La2Ni2Ga (Cmmm)

The starting structure is a calculated one from the Alexandria database (agm002226015).

How was it computed?
We optimised the atoms and lattice with plane-wave r2SCAN in our DFT code, keeping the symmetry. We then ran the hybrid HSE06 (our DFT code) on the result. For comparison we relaxed it with PBEsol (our DFT code) and the machine-learned potential PET-OMat-S.

Computing times, on virtual CPUs of a shared AMD EPYC server
Method | k-points | One run
r2SCAN (our DFT code) | 9×9×9 | 82 s on 1 CPU
r2SCAN (VASP) | 9×9×9 | not given
PBEsol (our DFT code) | 9×9×9 | 41 s on 1 CPU
rMS-RPBEl (VASP) | 9×9×9 | not given
r2SCAN (our DFT code, second run) | 9×9×9 | 41 s on 1 CPU
HSE06 (our DFT code) | 9×9×9 | 67 s on 8 CPUs
PET-OMat-S | n/a | under 1 s on 1 CPU
One run is the wall time to compute the 5-atom cell from scratch, at fixed geometry with those k-points, plus any analysis of its bands, orbitals and charges, which differs between methods.

The properties listed below are for a state with no moment on Ni. HSE06 tends to make a metal's bands too wide and its moments too large, so a GGA is often nearer to measurement. The density of states is a broadened average over interpolated bands, and can be 20% or more from the value at the Fermi level itself.

Where are the atoms?
data_La2Ni2Ga
_symmetry_space_group_name_H-M 'Cmmm'
_symmetry_Int_Tables_number 65
_cell_length_a 3.949
_cell_length_b 13.934
_cell_length_c 3.91
_cell_angle_alpha 90
_cell_angle_beta 90
_cell_angle_gamma 90
loop_
_atom_site_label
_atom_site_fract_x
_atom_site_fract_y
_atom_site_fract_z
Ni1 0 0.3037 0.5
Ga1 0 0.5 0.5
La1 0 0.1295 0

What does the calculation predict?
Property | Method and value
Formation energy (eV/atom) | r2SCAN gives −0.437, PBEsol gives −0.442, PET-OMat-S gives −0.459
Volume per atom (Å³) | r2SCAN gives 21.52, PBEsol gives 20.63, PET-OMat-S gives 21.68
Bulk modulus (GPa) | PBEsol gives 75, PET-OMat-S gives 63
Density of states at E_F (states/eV per atom) | r2SCAN gives 0.67, HSE06 gives 0.55, PBEsol gives 0.74
Shear modulus (GPa) | PBEsol gives 25, PET-OMat-S gives 21
Debye temperature from elasticity (K) | PBEsol gives 222, PET-OMat-S gives 208

It has no band gap in r2SCAN, and the states at the Fermi level are mainly La d and Ni d. It has none in HSE06 either.

What is known of its stability?
At 0 K, PBEsol finds no imaginary vibration at the zone centre.